Relaxed structures: InSn2N

In InSn2N, every Sn atom was replaced by Si, Ti, Ge or Pb. Each began in the structure of InSn2N, and the atoms and the lattice relaxed within its symmetry.

InTi2N (P63/mmc), relaxed in PBE (VASP):
{"group": "P6_3/mmc", "cell": {"a": 3.092, "c": 14.06}, "sites": [["In", "2d", "1/3", "2/3", 0.75], ["N", "2a", 0, 0, 0], ["Ti", "4f", "1/3", "2/3", 0.0791]]}

InPb2N (P63/mmc), held on the lattice of InSn2N, relaxed in PBE (VASP):
{"group": "P6_3/mmc", "cell": {"a": 3.332, "c": 17.884}, "sites": [["In", "2d", "1/3", "2/3", 0.75], ["N", "2a", 0, 0, 0], ["Pb", "4f", "1/3", "2/3", 0.0865]]}
